Crystal record: SmFe6S8 (R-3)

The starting structure is that of LaMo6S8 (R-3), with La replaced by Sm, and Mo replaced by Fe.

Method
VASP relaxed the atoms and the lattice in PBE, with PBE PAW potentials (S, Fe_pv, Sm_3), a 520 eV cutoff, Gaussian smearing of 0.05 eV and 4×4×4 k-points along the computed cell's own vectors. The spins are collinear and spin–orbit coupling is left out, so no moment has an orbital part. An atom's moment is the part within a sphere round it, so the atoms' moments needn't add up to the cell's. In a test, such moments on V to Ni lay typically 0.2 to 0.4 μB from measured ordered moments. In a test, a search of spin orders like the one below ended with antiparallel spins for three in four known antiferromagnets, and with parallel ones for seven in eight ferromagnets.

Computing times, on virtual CPUs of a shared Intel Xeon server
Method | k-points | Work | Runs | Total CPU time
PBE (VASP) | 4×4×4 | 1 cell of 15 atoms, relaxed | 6 | 4.5 h
A total includes any relaxation, mostly from another method's geometry, and further runs for band edges, spin states, other properties or references, whose cells and meshes can differ.

The 4f electrons of Sm are frozen in the core, as in Sm³⁺, so no computed moment includes theirs. By Hund's rules the free ion has 0.71 μB, from spin and orbit together, and a crystal's field can lower that. The PBE formation energy is against the pure elements, each relaxed by the same method. It includes the fitted corrections of Wang et al. (2021) that the Materials Project uses: −0.503 eV for each S. In a test on known compounds, such values lay typically 0.05 eV per atom from measured enthalpies, and over 0.18 in one case of ten. It doesn't show whether the crystal is stable against other compounds.

Structure
The crystal is trigonal (R-3). Its 15-atom cell in JSON:
{"lattice_angstrom": [[4.3293, 2.4995, 3.6258], [-4.3293, 2.4995, 3.6258], [0.0, -4.9991, 3.6258]], "species": ["S", "S", "S", "S", "S", "S", "S", "S", "Fe", "Fe", "Fe", "Fe", "Fe", "Fe", "Sm"], "fractional": [[0.2514, 0.2514, 0.2514], [0.7486, 0.7486, 0.7486], [0.1324, 0.7391, 0.382], [0.7391, 0.382, 0.1324], [0.382, 0.1324, 0.7391], [0.8676, 0.2609, 0.618], [0.2609, 0.618, 0.8676], [0.618, 0.8676, 0.2609], [0.4141, 0.5665, 0.2138], [0.5665, 0.2138, 0.4141], [0.2138, 0.4141, 0.5665], [0.5859, 0.4335, 0.7862], [0.4335, 0.7862, 0.5859], [0.7862, 0.5859, 0.4335], [0.0, 0.0, 0.0]]}

Spin moments in μB, without the 4f electrons of Sm, in the same order of atoms:
PBE: 0.01 0.01 0.01 0.01 0.01 0.01 0.01 0.01 1.79 1.79 1.79 1.79 1.79 1.79 0.03

Results
Property | Method and value
Net spin moment of the 15-atom cell, without the 4f electrons of Sm | PBE gives 10.89 μB
Formation energy | PBE gives −0.896 eV/atom
Volume | PBE gives 15.69 Å³ per atom

In PBE the state given has parallel spins, and no gap or one of under 0.1 eV. Its spins started with sizes of 5 μB on Fe. The crystal was first relaxed from a start with parallel spins, and two other patterns of signs were then tried at that geometry. The first state is the one given. The nearest other had antiparallel spins that don't cancel, with a net moment of 0.49 μB for this cell, and lay 121 meV per atom of Fe above it. An order that wasn't tried may lie lower. The relaxation kept the symmetry of the atoms and their starting spins. Any distortions of under 0.02 Å were then averaged out.